Relaxed structures from a DFT study of Si on Zn's site in ZnSe (F-43m)

They can include metastable forms and reference structures, such as a clean host or a free molecule. Learned potentials proposed many of the starting structures, and made any amorphous part.

A periodic cell (Se27SiZn26, charge +1, net moment 1 μB), relaxed in DD-RSH-CAM:
54
Lattice="-8.4998 0 8.4998 0 8.4998 8.4998 -8.4998 8.4998 0" pbc="T T T"
Zn -2.833 2.848 0.058
Zn -5.676 2.87 2.824
Zn -5.659 8.489 2.84
Zn -2.887 0.055 2.89
Zn -0.043 2.864 2.855
Zn -8.495 5.662 2.862
Se -7.089 7.097 4.249
Se -4.25 4.261 4.25
Se -9.914 9.925 4.269
Zn -5.609 0.055 5.611
Zn -8.445 2.844 5.668
Zn -2.824 2.867 5.674
Zn -11.317 5.67 5.682
Zn -5.66 5.688 5.659
Zn -8.498 8.512 5.681
Zn -2.82 8.474 5.679
Zn -5.661 11.329 5.678
Se -7.079 4.271 7.088
Se -9.914 7.091 7.086
Se -4.252 7.094 7.095
Se -12.73 9.925 7.083
Se -7.083 9.922 7.087
Se -9.901 12.772 7.097
Zn -5.642 2.864 8.455
Zn -14.138 5.662 8.506
Zn -8.497 5.696 8.5
Zn -2.862 5.655 8.492
Zn -11.319 8.513 8.5
Zn -5.68 8.512 8.503
Zn -8.497 11.338 8.502
Si -8.469 16.914 8.531
Se -9.909 4.274 9.92
Se -12.749 7.098 9.91
Se -7.079 7.087 9.921
Se -15.64 9.897 9.856
Se -9.911 9.922 9.916
Se -4.265 9.925 9.921
Se -12.753 12.732 9.931
Se -7.095 12.781 9.905
Se -9.97 15.614 9.961
Zn -11.341 5.688 11.339
Zn -5.672 5.674 11.327
Zn -8.496 8.513 11.319
Zn -11.322 11.326 11.339
Se -9.903 7.093 12.747
Se -7.078 9.926 12.735
Se -15.57 12.734 12.747
Se -12.736 9.903 12.765
Se -9.909 12.727 12.774
Se -12.742 15.557 12.757
Zn -8.507 5.659 14.139
Se -15.537 15.617 15.533
Se -12.725 12.728 15.59
Se -9.817 9.848 15.687

A periodic cell (Se27SiZn26), relaxed in DD-RSH-CAM:
54
Lattice="-8.4998 0 8.4998 0 8.4998 8.4998 -8.4998 8.4998 0" pbc="T T T"
Zn -2.77 2.771 0.022
Zn -0.029 2.829 2.812
Zn -5.711 2.949 2.791
Zn -2.969 0.103 2.944
Se -4.258 4.295 4.242
Se -7.117 7.104 4.232
Se -9.938 9.962 4.278
Zn -5.553 0.104 5.536
Zn -8.478 2.771 5.729
Zn -2.811 2.933 5.686
Zn -5.687 5.707 5.652
Zn -8.517 8.527 5.667
Zn -2.777 8.483 5.722
Se -7.088 4.264 7.078
Se -9.922 7.088 7.077
Se -4.266 7.091 7.096
Se -7.099 9.933 7.091
Se -12.717 9.964 7.063
Se -9.897 12.847 7.103
Zn -5.685 2.832 8.471
Zn -8.503 5.686 8.496
Zn -2.903 5.665 8.547
Zn -11.331 8.527 8.484
Zn -5.681 8.522 8.507
Zn -8.506 11.381 8.494
Si -8.393 16.619 8.606
Se -9.921 4.264 9.912
Se -12.763 7.102 9.884
Se -7.081 7.082 9.919
Se -15.636 9.902 9.86
Se -9.908 9.933 9.902
Se -4.3 9.969 9.925
Se -12.78 12.687 9.931
Se -7.123 12.865 9.877
Se -10.189 15.563 10.132
Zn -11.345 5.707 11.315
Zn -5.676 5.65 11.325
Zn -14.186 8.516 11.312
Zn -8.492 8.522 11.32
Zn -11.335 11.312 11.354
Zn -8.589 14.182 11.37
Se -9.9 7.091 12.736
Se -7.073 9.967 12.703
Se -15.571 12.686 12.719
Se -12.724 9.86 12.775
Se -9.903 12.672 12.809
Se -12.748 15.527 12.752
Zn -8.449 5.666 14.102
Zn -14.146 11.312 14.164
Zn -11.323 14.14 14.176
Se -15.361 15.562 15.315
Se -12.69 12.671 15.595
Se -9.761 9.751 15.738
Zn -14.126 14.178 16.914

A periodic cell (Se27SiZn26, charge +1, net moment 1 μB), relaxed in r2SCAN with forces of up to 0.11 eV/Å left:
54
Lattice="-8.4998 0 8.4998 0 8.4998 8.4998 -8.4998 8.4998 0" pbc="T T T"
Zn -2.845 2.861 0.063
Zn -5.674 2.881 2.834
Zn -5.662 8.479 2.835
Zn -2.892 0.062 2.902
Zn -0.052 2.866 2.859
Zn -8.49 5.663 2.864
Zn -2.843 5.685 2.856
Se -4.245 4.256 4.268
Se -7.09 7.095 4.256
Se -9.916 9.925 4.282
Zn -5.598 0.05 5.607
Zn -8.438 2.862 5.653
Zn -11.319 5.676 5.676
Zn -5.661 5.693 5.661
Zn -8.499 8.514 5.688
Zn -2.832 8.471 5.666
Zn -5.665 11.328 5.671
Zn -11.319 11.369 5.691
Se -7.081 4.274 7.092
Se -9.916 7.085 7.09
Se -4.256 7.095 7.099
Se -12.727 9.918 7.088
Se -7.08 9.919 7.093
Se -9.89 12.773 7.106
Zn -5.642 2.868 8.445
Zn -14.129 5.66 8.501
Zn -8.501 5.701 8.507
Zn -2.867 5.657 8.484
Zn -11.319 8.509 8.507
Zn -5.676 8.521 8.512
Zn -8.491 11.34 8.509
Si -8.483 16.908 8.521
Se -9.915 4.272 9.927
Se -12.745 7.084 9.916
Se -7.078 7.087 9.924
Se -15.638 9.899 9.868
Se -9.906 9.914 9.92
Se -4.266 9.93 9.934
Se -12.755 12.73 9.926
Se -7.088 12.781 9.908
Se -10.002 15.594 9.995
Zn -5.672 5.677 11.322
Zn -8.492 8.514 11.328
Zn -11.327 11.326 11.326
Se -7.069 9.924 12.739
Se -15.568 12.723 12.739
Se -9.901 7.087 12.752
Se -12.742 9.899 12.757
Se -9.918 12.723 12.767
Se -12.74 15.552 12.751
Zn -8.498 5.654 14.131
Se -15.497 15.578 15.494
Se -12.724 12.719 15.582
Se -9.834 9.861 15.67
